Relaxed structures: Y2PtAg

Films of Y2PtAg with (110) faces were cut to different thicknesses. Each has the bulk's composition, and bare surfaces. The in-plane lattice was held at the bulk's, and all atoms relaxed.

Y2PtAg (P4/mmm), relaxed in PBEsol:
{"group": "P4/mmm", "cell": {"a": 3.511, "c": 7.053}, "sites": [["Ag", "1d", 0.5, 0.5, 0.5], ["Pt", "1c", 0.5, 0.5, 0], ["Y", "2g", 0, 0, 0.2368]]}

Y2PtAg (P4/mmm), relaxed in r2SCAN+SOC:
{"group": "P4/mmm", "cell": {"a": 3.543, "c": 7.137}, "sites": [["Ag", "1d", 0.5, 0.5, 0.5], ["Pt", "1c", 0.5, 0.5, 0], ["Y", "2g", 0, 0, 0.2356]]}

The (110) surface of Y2PtAg (P4/mmm), 5.0 Å film, relaxed in r2SCAN:
8
Lattice="7.1331 0 0 0 5.014 0 0 0 15.483" pbc="T T F"
Y 1.658 2.507 6.464
Y 5.475 2.507 6.464
Pt 0 0 6.776
Ag 3.567 0 6.768
Pt 0 2.507 8.707
Ag 3.567 2.507 8.715
Y 1.658 0 9.019
Y 5.475 0 9.019

The (110) surface of Y2PtAg (P4/mmm), 5.0 Å film, relaxed in PBEsol:
8
Lattice="7.0532 0 0 0 4.9656 0 0 0 15.483" pbc="T T F"
Y 1.643 2.483 6.463
Y 5.41 2.483 6.463
Pt 0 0 6.792
Ag 3.527 0 6.792
Pt 0 2.483 8.691
Ag 3.527 2.483 8.691
Y 1.643 0 9.02
Y 5.41 0 9.02

The (110) surface of Y2PtAg (P4/mmm), 5.0 Å film, relaxed in r2SCAN+SOC:
8
Lattice="7.1374 0 0 0 5.0103 0 0 0 15.483" pbc="T T F"
Y 1.652 2.505 6.459
Y 5.485 2.505 6.459
Pt 0 0 6.779
Ag 3.569 0 6.788
Pt 0 2.505 8.704
Ag 3.569 2.505 8.695
Y 1.652 0 9.024
Y 5.485 0 9.024

The (110) surface of Y2PtAg (P4/mmm), 7.4 Å film, relaxed in r2SCAN:
12
Lattice="7.1331 0 0 0 5.014 0 0 0 17.9659" pbc="T T F"
Y 1.659 2.507 6.485
Y 5.474 2.507 6.485
Pt 0 0 6.719
Ag 3.567 0 6.664
Y 1.673 0 8.983
Y 5.46 0 8.983
Pt 0 2.507 8.983
Ag 3.567 2.507 8.983
Pt 0 0 11.247
Ag 3.567 0 11.302
Y 1.659 2.507 11.481
Y 5.474 2.507 11.481

The (110) surface of Y2PtAg (P4/mmm), 7.4 Å film, relaxed in PBEsol:
12
Lattice="7.0532 0 0 0 4.9656 0 0 0 17.9659" pbc="T T F"
Y 1.645 2.483 6.507
Y 5.408 2.483 6.507
Pt 0 0 6.738
Ag 3.527 0 6.687
Y 1.663 0 8.983
Y 5.39 0 8.983
Pt 0 2.483 8.983
Ag 3.527 2.483 8.983
Pt 0 0 11.228
Ag 3.527 0 11.279
Y 1.645 2.483 11.459
Y 5.408 2.483 11.459

The (110) surface of Y2PtAg (P4/mmm), 7.4 Å film, relaxed in r2SCAN+SOC:
12
Lattice="7.1374 0 0 0 5.0103 0 0 0 17.9659" pbc="T T F"
Y 1.657 2.505 6.488
Y 5.481 2.505 6.488
Pt 0 0 6.721
Ag 3.569 0 6.666
Y 1.674 0 8.983
Y 5.463 0 8.983
Pt 0 2.505 8.983
Ag 3.569 2.505 8.983
Pt 0 0 11.245
Ag 3.569 0 11.3
Y 1.657 2.505 11.478
Y 5.481 2.505 11.478

The (110) surface of Y2PtAg (P4/mmm), 9.9 Å film, relaxed in r2SCAN:
16
Lattice="7.1331 0 0 0 5.014 0 0 0 20.4489" pbc="T T F"
Y 1.666 2.507 6.422
Y 5.467 2.507 6.422
Pt 0 0 6.731
Ag 3.567 0 6.701
Pt 0 2.507 8.792
Ag 3.567 2.507 8.762
Y 1.673 0 9.015
Y 5.461 0 9.015
Y 1.673 2.507 11.434
Y 5.461 2.507 11.434
Pt 0 0 11.657
Ag 3.567 0 11.687
Pt 0 2.507 13.718
Ag 3.567 2.507 13.748
Y 1.666 0 14.027
Y 5.467 0 14.027

The (110) surface of Y2PtAg (P4/mmm), 9.9 Å film, relaxed in PBEsol:
16
Lattice="7.0532 0 0 0 4.9656 0 0 0 20.4489" pbc="T T F"
Y 1.651 2.483 6.442
Y 5.402 2.483 6.442
Ag 3.527 0 6.746
Pt 0 0 6.766
Pt 0 2.483 8.784
Ag 3.527 2.483 8.762
Y 1.658 0 9.033
Y 5.395 0 9.033
Y 1.658 2.483 11.416
Y 5.395 2.483 11.416
Pt 0 0 11.665
Ag 3.527 0 11.687
Pt 0 2.483 13.683
Ag 3.527 2.483 13.703
Y 1.651 0 14.007
Y 5.402 0 14.007

The (110) surface of Y2PtAg (P4/mmm), 9.9 Å film, relaxed in r2SCAN+SOC:
16
Lattice="7.1374 0 0 0 5.0103 0 0 0 20.4489" pbc="T T F"
Y 1.663 2.505 6.42
Y 5.474 2.505 6.42
Pt 0 0 6.731
Ag 3.569 0 6.712
Pt 0 2.505 8.772
Ag 3.569 2.505 8.76
Y 1.667 0 9.017
Y 5.471 0 9.017
Y 1.667 2.505 11.432
Y 5.471 2.505 11.432
Pt 0 0 11.677
Ag 3.569 0 11.688
Pt 0 2.505 13.718
Ag 3.569 2.505 13.737
Y 1.663 0 14.029
Y 5.474 0 14.029
